Relaxed structures: SrOs2O6

Films of SrOs2O6 with (10-11) faces were cut to different thicknesses. Each has the bulk's composition, and bare surfaces. Indices refer to the conventional cell of the ordered crystal (P-31m). The in-plane lattice was held at the bulk's, and all atoms relaxed.

SrOs2O6 (P-31m), relaxed in r2SCAN+D3(BJ):
{"group": "P-31m", "cell": {"a": 5.304, "c": 5.072}, "sites": [["O", "6k", 0, 0.3813, 0.2992], ["Os", "2d", "1/3", "2/3", 0.5], ["Sr", "1a", 0, 0, 0]]}

The (10-11) surface of SrOs2O6 (P-31m), 3.4 Å film, relaxed in r2SCAN:
9
Lattice="7.3767 0.0045 0 -1.9134 4.9521 0 0 0 15.1787" pbc="T T F"
O -1.322 3.734 6.541
O 3.607 2.106 6.623
Os 5.264 2.131 7.24
O 5.702 0.365 7.25
Sr 1.919 3.587 7.589
Os 0.486 0.091 7.938
O 0.049 1.857 7.929
O 2.143 0.115 8.556
O 5.16 3.44 8.638

The (10-11) surface of SrOs2O6 (P-31m), 3.4 Å film, relaxed in PBEsol:
9
Lattice="7.3478 0 0 -1.9089 4.9405 0 0 0 15.1787" pbc="T T F"
O -1.339 3.719 6.531
O 3.581 2.078 6.667
O 5.696 0.345 7.268
Os 5.252 2.116 7.261
Sr 1.909 3.577 7.589
Os 0.475 0.097 7.918
O 0.031 1.868 7.91
O 2.146 0.135 8.512
O 5.157 3.434 8.647

The (10-11) surface of SrOs2O6 (P-31m), 3.4 Å film, relaxed in r2SCAN+D3(BJ):
9
Lattice="7.3385 -0.0074 0 -1.9114 4.947 0 0 0 15.1787" pbc="T T F"
O -1.306 3.735 6.547
O 3.582 2.095 6.599
O 5.673 0.354 7.236
Os 5.233 2.118 7.23
Sr 1.903 3.578 7.589
Os 0.484 0.091 7.949
O 0.044 1.855 7.942
O 2.135 0.114 8.579
O 5.112 3.421 8.632

The (10-11) surface of SrOs2O6 (P-31m), 6.8 Å film, relaxed in r2SCAN:
18
Lattice="7.3767 0.0045 0 -1.9134 4.9521 0 0 0 18.587" pbc="T T F"
O 4.022 2.036 6.573
O -0.962 3.911 6.826
O 0.009 1.597 6.91
Os 5.624 2.163 7.312
Sr 1.718 3.588 7.391
O 5.593 0.195 7.815
Os -1.823 4.923 8.131
O 2.092 0.011 8.783
O 5.507 3.047 8.942
O 2.163 2.762 9.645
O 0.114 0.841 9.804
Os 2.115 0.881 10.456
O 3.989 0.662 10.772
Sr 5.951 2.221 11.196
Os 2.045 3.646 11.275
O 0.283 4.207 11.677
O 1.254 1.893 11.761
O 3.648 3.772 12.014

The (10-11) surface of SrOs2O6 (P-31m), 6.8 Å film, relaxed in PBEsol:
18
Lattice="7.3478 0 0 -1.9089 4.9405 0 0 0 18.587" pbc="T T F"
O 4.071 1.999 6.575
O -0.903 3.847 6.803
O 0.074 1.54 6.89
Os 5.671 2.113 7.325
Sr 1.707 3.607 7.401
O 5.597 0.154 7.785
Os -1.767 4.879 8.119
O 2.084 0.011 8.791
O 5.557 3.02 8.947
O 2.079 2.769 9.64
O 0.112 0.837 9.796
Os 2.055 0.91 10.468
O 3.947 0.695 10.802
Sr 5.929 2.182 11.186
Os 1.965 3.676 11.262
O 0.214 4.249 11.697
O 1.191 1.942 11.784
O 3.565 3.79 12.012

The (10-11) surface of SrOs2O6 (P-31m), 6.8 Å film, relaxed in r2SCAN+D3(BJ):
18
Lattice="7.3385 -0.0074 0 -1.9114 4.947 0 0 0 18.587" pbc="T T F"
O 3.962 2.02 6.593
O -0.984 3.904 6.828
O -0.011 1.591 6.914
Os 5.568 2.145 7.326
Sr 1.693 3.565 7.381
O 5.542 0.181 7.832
Os -1.834 4.916 8.139
O 2.081 -0.002 8.782
O 5.461 3.031 8.953
O 2.159 2.756 9.634
O 0.112 0.849 9.805
Os 2.116 0.879 10.448
O 3.99 0.659 10.755
Sr 5.927 2.222 11.206
Os 2.052 3.642 11.261
O 0.293 4.204 11.673
O 1.266 1.89 11.759
O 3.658 3.767 11.994

The (10-11) surface of SrOs2O6 (P-31m), 10.2 Å film, relaxed in r2SCAN+D3(BJ):
27
Lattice="7.3385 -0.0074 0 -1.9114 4.947 0 0 0 21.9953" pbc="T T F"
O 3.979 2.213 6.371
O -1.031 4.022 6.63
O -0.01 1.707 6.778
Os 5.556 2.241 7.123
Sr 1.823 3.46 7.64
O 5.556 0.347 7.83
Os 0.111 0.087 7.977
O 2.126 0.238 8.529
O 5.494 3.129 8.747
O 0.184 0.806 9.784
O 2.327 2.653 9.905
Os 2.043 0.784 10.344
O 3.95 0.385 10.791
Sr 5.717 2.209 10.998
O 0.146 4.04 11.204
Os 2.053 3.642 11.651
O 1.769 1.773 12.09
O 3.912 3.619 12.211
O 5.94 1.289 13.249
O 1.97 4.187 13.466
Os 3.985 4.339 14.019
O -1.461 4.079 14.165
Sr 2.273 0.966 14.355
Os 5.878 2.177 14.873
O 4.105 2.718 15.217
O 5.127 0.403 15.365
O 0.116 2.212 15.625

The (10-11) surface of SrOs2O6 (P-31m), 13.6 Å film, relaxed in r2SCAN:
36
Lattice="7.3767 0.0045 0 -1.9134 4.9521 0 0 0 25.4036" pbc="T T F"
O 4.001 2.154 6.464
O -1.011 3.929 6.673
O -0.018 1.631 6.818
Os 5.593 2.183 7.196
Sr 1.778 3.499 7.551
O 5.598 0.271 7.846
Os 0.118 0.003 8.001
O 2.115 0.237 8.525
O 5.572 3.075 8.82
O 0.173 0.825 9.765
O 2.27 2.76 9.833
Os 2.028 0.898 10.312
O 3.933 0.546 10.732
Sr 5.868 2.19 11.167
O 0.139 4.16 11.205
Os 2.049 3.755 11.543
O 1.698 1.908 11.993
O 3.951 3.721 12.006
O 6.259 1.166 13.41
O 2.092 4.306 13.398
Os 3.994 4.271 13.86
Sr 2.088 0.884 14.236
O -1.472 3.862 14.198
O 4.023 2.528 14.672
Os 5.928 2.176 15.091
O 5.686 0.315 15.571
O 0.407 2.244 15.639
O 0.471 4.951 16.583
O 5.842 2.837 16.879
Os 0.461 3.066 17.402
O 2.358 2.803 17.558
Sr 4.265 4.527 17.853
Os 2.364 0.891 18.208
O 0.598 1.439 18.586
O -0.323 4.093 18.731
O 3.955 0.92 18.94

The (10-11) surface of SrOs2O6 (P-31m), 13.6 Å film, relaxed in PBEsol:
36
Lattice="7.3478 0 0 -1.9089 4.9405 0 0 0 25.4036" pbc="T T F"
O 3.866 2.119 6.612
O -1.034 3.974 6.583
O 0.048 1.764 7.117
Os 5.539 2.284 7.152
Sr 1.844 3.545 7.625
O 5.623 0.373 7.782
Os 0.146 0.035 8.02
O 2.09 0.169 8.563
O 5.491 3.126 8.815
O 0.177 0.823 9.801
O 2.294 2.73 9.858
Os 2.028 0.868 10.352
O 3.925 0.521 10.73
Sr 5.82 2.177 11.131
O 0.152 4.093 11.227
Os 2.041 3.709 11.551
O 1.706 1.858 12.023
O 3.935 3.687 12.015
O 6.217 1.204 13.38
O 2.079 4.315 13.388
Os 3.974 4.293 13.853
O -1.485 3.909 14.176
Sr 2.103 0.884 14.273
O 3.998 2.54 14.674
Os 5.895 2.193 15.052
O 5.629 0.331 15.546
O 0.398 2.238 15.603
O 0.523 4.876 16.589
O 5.834 2.892 16.84
Os 0.429 3.027 17.384
O 2.3 2.688 17.622
Sr 4.171 4.457 17.779
Os 2.384 0.777 18.251
O 0.527 1.297 18.286
O 4.057 0.942 18.792
O -0.299 4.028 18.82

The (10-11) surface of SrOs2O6 (P-31m), 13.6 Å film, relaxed in r2SCAN+D3(BJ):
36
Lattice="7.3385 -0.0074 0 -1.9114 4.947 0 0 0 25.4036" pbc="T T F"
O 3.936 2.129 6.497
O -1.031 3.906 6.695
O -0.051 1.606 6.825
Os 5.53 2.153 7.225
Sr 1.727 3.482 7.553
O 5.534 0.242 7.874
Os -1.818 4.936 8.021
O 2.087 0.237 8.536
O 5.524 3.049 8.848
O 0.148 0.822 9.778
O 2.237 2.767 9.835
Os 2.001 0.909 10.318
O 3.905 0.558 10.738
Sr 5.842 2.182 11.193
O 0.115 4.17 11.22
Os 2.024 3.762 11.544
O 1.661 1.917 11.995
O 3.925 3.706 12.004
O 6.25 1.14 13.408
O 2.074 4.298 13.399
Os 3.975 4.242 13.859
Sr 2.068 0.874 14.211
O -1.454 3.84 14.184
O 4.005 2.498 14.665
Os 5.909 2.147 15.085
O 5.673 0.289 15.569
O 0.424 2.242 15.625
O 2.387 0.007 16.556
O 5.824 2.819 16.868
Os 0.478 3.075 17.383
O 2.376 2.814 17.53
Sr 4.271 4.522 17.851
Os 2.38 0.904 18.178
O 0.622 1.457 18.578
O -0.308 4.104 18.709
O 3.974 0.928 18.906
